Monoclinic Na2H2AsI from first principles

Na2H2AsI was derived from Na2H2PCl (Pm; itself made from NaOH by substitution) by replacing P by Sb, then replacing Cl by I, then replacing Sb by As.

Method
We optimised the atoms and lattice with plane-wave PBE in VASP, keeping the symmetry. For comparison we relaxed it with the machine-learned potential MACE-MPA-0.

Computing times, on virtual CPUs of a shared server
Method | k-points | One run
PBE (VASP) | 7×9×5 | 3.5 min on 1 CPU
MACE-MPA-0 | n/a | under 1 s on 1 CPU
One run is the wall time to compute the 6-atom cell from scratch, at fixed geometry with those k-points, plus any analysis of its bands, orbitals and charges, which differs between methods.

A machine-learned potential finds that this structure, once disturbed, distorts and gains at least 96 meV per atom. Spin-orbit coupling is left out of the properties listed below, though the crystal holds I. The formation energy's elemental references include the I2 molecule.

Structure
The crystal is monoclinic (Pm). Its primitive cell in POSCAR format:
Na2H2AsI
1.0
4.9156 0 0.9074
0 3.9196 0
-0.3135 0 6.647
H Na As I
2 2 1 1
Direct
0.9778 0 0.1897
0.7901 0.5 0.3733
0.8331 0 0.8433
0.2934 0.5 0.3533
0.7743 0 0.3873
0.3313 0.5 0.8531

Stability
At 0 K, MACE-MPA-0 finds it unstable, with imaginary vibration at the zone centre (down to 1496i cm⁻¹).

Properties
Property | Method and value
Band gap (eV) | PBE gives 0.39
Formation energy (eV/atom) | PBE gives −0.437, MACE-MPA-0 gives −0.489
Volume per atom (Å³) | PBE gives 21.53, MACE-MPA-0 gives 22.77

In PBE the gap is indirect; the valence edge is mainly As p; the conduction edge is mainly As p. Local-orbital PBEsol in the program SIESTA disagrees on the band gap, giving 0.15 eV. Local-orbital LDA in the program CP2K has no result, as its relaxation didn't settle in 14 steps.